Relaxed structures: W2RuNi

In W2RuNi, every Ru atom was replaced by Co, Cu or Ir. Each began in the structure of W2RuNi, and the atoms and the lattice relaxed within its symmetry.

W2RuNi (Pmm2), relaxed in LDA (VASP):
{"group": "Pmm2", "cell": {"a": 2.725, "b": 4.287, "c": 4.632}, "sites": [["Ni", "1c", 0.5, 0, 0.6787], ["Ru", "1d", 0.5, 0.5, 0.3327], ["W", "1a", 0, 0, 0.1729], ["W", "1b", 0, 0.5, 0.8156]]}

W2RuNi (Pmm2), relaxed in SOGGA11 (VASP):
{"group": "Pmm2", "cell": {"a": 2.77, "b": 4.368, "c": 4.741}, "sites": [["Ni", "1c", 0.5, 0, 0.6788], ["Ru", "1d", 0.5, 0.5, 0.3325], ["W", "1a", 0, 0, 0.171], ["W", "1b", 0, 0.5, 0.8177]]}

W2CoNi (Pmm2), unstable to distortion according to a learned potential, relaxed in PBEsol (our DFT code):
{"group": "Pmm2", "cell": {"a": 2.643, "b": 4.24, "c": 4.565}, "sites": [["Co", "1d", 0.5, 0.5, 0.3344], ["Ni", "1c", 0.5, 0, 0.6672], ["W", "1a", 0, 0, 0.1815], ["W", "1b", 0, 0.5, 0.817]]}

W2CoNi (Pmm2), unstable to distortion according to a learned potential, relaxed in HSE06 (our DFT code):
{"group": "Pmm2", "cell": {"a": 2.629, "b": 4.236, "c": 4.594}, "sites": [["Co", "1d", 0.5, 0.5, 0.338], ["Ni", "1c", 0.5, 0, 0.6649], ["W", "1a", 0, 0, 0.182], ["W", "1b", 0, 0.5, 0.8151]]}

W2CuNi (Pmm2), unstable to distortion according to a learned potential, relaxed in PBEsol (our DFT code):
{"group": "Pmm2", "cell": {"a": 2.642, "b": 4.299, "c": 4.662}, "sites": [["Cu", "1d", 0.5, 0.5, 0.3467], ["Ni", "1c", 0.5, 0, 0.6523], ["W", "1a", 0, 0, 0.1689], ["W", "1b", 0, 0.5, 0.8321]]}

W2CuNi (Pmm2), unstable to distortion according to a learned potential, relaxed in HSE06 (our DFT code):
{"group": "Pmm2", "cell": {"a": 2.645, "b": 4.308, "c": 4.702}, "sites": [["Cu", "1d", 0.5, 0.5, 0.3501], ["Ni", "1c", 0.5, 0, 0.6483], ["W", "1a", 0, 0, 0.1659], ["W", "1b", 0, 0.5, 0.8357]]}

W2IrNi (Pmm2), relaxed in LDA (VASP):
{"group": "Pmm2", "cell": {"a": 2.706, "b": 4.307, "c": 4.708}, "sites": [["Ir", "1d", 0.5, 0.5, 0.338], ["Ni", "1c", 0.5, 0, 0.6753], ["W", "1a", 0, 0, 0.1662], ["W", "1b", 0, 0.5, 0.8205]]}

W2IrNi (Pmm2), relaxed in SOGGA11 (VASP):
{"group": "Pmm2", "cell": {"a": 2.75, "b": 4.387, "c": 4.808}, "sites": [["Ir", "1d", 0.5, 0.5, 0.3373], ["Ni", "1c", 0.5, 0, 0.6751], ["W", "1a", 0, 0, 0.1656], ["W", "1b", 0, 0.5, 0.822]]}

W2CoNi (Pmm2), held on the lattice of W2RuNi, relaxed in r2SCAN (our DFT code):
{"group": "Pmm2", "cell": {"a": 2.753, "b": 4.336, "c": 4.68}, "sites": [["Co", "1d", 0.5, 0.5, 0.3352], ["Ni", "1c", 0.5, 0, 0.6669], ["W", "1a", 0, 0, 0.1806], ["W", "1b", 0, 0.5, 0.8173]]}

W2CoNi (Pmm2), held on the lattice of W2RuNi, relaxed in PBEsol (our DFT code):
{"group": "Pmm2", "cell": {"a": 2.742, "b": 4.321, "c": 4.66}, "sites": [["Co", "1d", 0.5, 0.5, 0.334], ["Ni", "1c", 0.5, 0, 0.6676], ["W", "1a", 0, 0, 0.1809], ["W", "1b", 0, 0.5, 0.8175]]}

W2CoNi (Pmm2), held on the lattice of W2RuNi, relaxed in HSE06 (our DFT code):
{"group": "Pmm2", "cell": {"a": 2.776, "b": 4.302, "c": 4.633}, "sites": [["Co", "1d", 0.5, 0.5, 0.3376], ["Ni", "1c", 0.5, 0, 0.666], ["W", "1a", 0, 0, 0.1826], ["W", "1b", 0, 0.5, 0.8138]]}
